Relaxed structures: NbMoS4

Superlattices of NbMoS4 and NbMoSe4 were built with (0001) interfaces. Each has n planes of S and then n of Se, and n was varied. Each stands free: its atoms and lattice relaxed, so the two kinds of layer share one in-plane lattice. The two pure crystals are given unstrained, in the same structure.

NbMoSe2S2 (P-6m2), 2 + 2 superlattice, relaxed in LDA (SIESTA):
{"group": "P-6m2", "cell": {"a": 3.279, "c": 12.188}, "sites": [["Mo", "1d", "1/3", "2/3", 0.5], ["Nb", "1e", "2/3", "1/3", 0], ["S", "2h", "1/3", "2/3", 0.128], ["Se", "2i", "2/3", "1/3", 0.3625]]}

NbMoSe2S2 (P3m1), 4 + 4 superlattice, relaxed in LDA (SIESTA):
{"group": "P3m1", "cell": {"a": 3.271, "c": 24.502}, "sites": [["Mo", "1c", "2/3", "1/3", 0.2449], ["Mo", "1c", "2/3", "1/3", 0.7553], ["Nb", "1a", 0, 0, 0.5045], ["Nb", "1a", 0, 0, 0.9952], ["S", "1a", 0, 0, 0.6935], ["S", "1a", 0, 0, 0.8172], ["S", "1c", "2/3", "1/3", 0.059], ["S", "1c", "2/3", "1/3", 0.9314], ["Se", "1a", 0, 0, 0.1763], ["Se", "1a", 0, 0, 0.3134], ["Se", "1c", "2/3", "1/3", 0.4337], ["Se", "1c", "2/3", "1/3", 0.5755]]}

NbMoSe4 (P-6m2), relaxed in LDA (SIESTA):
{"group": "P-6m2", "cell": {"a": 3.344, "c": 12.581}, "sites": [["Mo", "1d", "1/3", "2/3", 0.5], ["Nb", "1e", "2/3", "1/3", 0], ["Se", "2h", "1/3", "2/3", 0.1356], ["Se", "2i", "2/3", "1/3", 0.3686]]}
